Computed properties of Ta3Pd (Pm-3n)

Ta3Pd was built from Ta3Pt (Pm-3n) by replacing Pt by Pd.

How was it computed?
Our DFT code relaxed the cell in r2SCAN, with our DFT code's soft PAW datasets, plane waves to 500 eV, Gaussian smearing of 0.1 eV. A copy was also relaxed with the hybrid HSE06 (our DFT code).

Computing times, on virtual CPUs of a shared AMD EPYC server
Method | k-points | One run
r2SCAN (our DFT code) | 7×7×7 | 26 s on 1 CPU
r2SCAN-L (VASP) | 7×7×7 | not given
MS2 (VASP) | 7×7×7 | not given
HISS+SOC (our DFT code) | 6×6×6 | 1.9 min on 16 CPUs
HSE06 (our DFT code) | 6×6×6 | 47 s on 4 CPUs
PBEsol+DMFT (w2dynamics) | 10×10×10 | not given
One run is the wall time to compute the 8-atom cell from scratch, at fixed geometry with those k-points, plus any analysis of its bands, orbitals and charges, which differs between methods. DMFT's k-points and times are for primitive cells, which can have fewer atoms, and one run covers its bands and all the iterations of its loop.

The resistivity is only the part that phonons cause in a perfect, ordered crystal, by the Boltzmann equation with harmonic phonons and no thermal expansion. In tests, half of 74 compounds measured 1.1 to 2 times r2SCAN's value, or 1.2 to 2.1 times PBEsol's, in part from their defects. A quarter measured more, carbides often several times as much, and a few about a third less than was computed. Spin-orbit coupling is left out, and can matter with Ta: in tests with Ta, W, Re, Ir and Pt, leaving it out put the resistivity 4 to 36% low. With a mean free path under about 3 nm a real metal's resistivity begins to saturate. That is left out, and may be why PBEsol puts titanium's and vanadium's about 25% high. Vanadium's is 60% high in r2SCAN, which makes its coupling too strong. HSE06 tends to make a metal's bands too wide and its moments too large, so a GGA is often nearer to measurement.

What does the calculation predict?
Method | Formation energy (eV/atom) | Volume per atom (Å³) | Resistivity from phonons at 300 K (mean over directions), in μΩ cm | Bulk modulus (GPa)
r2SCAN | −0.165 | 17.22 | 95.5 | n/a
HSE06 | −0.213 | 17.21 | n/a | 222

It has no band gap in r2SCAN, and the states at the Fermi level are mainly Ta d. It has none in HISS+SOC or HSE06 either. Dynamical mean-field theory (PBEsol+DMFT in w2dynamics; U = 5.1 eV and J = 0.7 eV on Pd d) describes the paramagnet at 600 K. Such results depend on U and J. The paramagnet is a Fermi liquid. It has a mass enhancement of 1.0 and no large unscreened d moment.

What is known of its stability?
At 0 K, r2SCAN finds no imaginary vibration in a supercell of 64 atoms.

Where are the atoms?
data_Ta3Pd
_symmetry_space_group_name_H-M 'Pm-3n'
_symmetry_Int_Tables_number 223
_cell_length_a 5.165
_cell_length_b 5.165
_cell_length_c 5.165
_cell_angle_alpha 90
_cell_angle_beta 90
_cell_angle_gamma 90
loop_
_atom_site_label
_atom_site_fract_x
_atom_site_fract_y
_atom_site_fract_z
Ta1 0 0.5 0.25
Pd1 0 0 0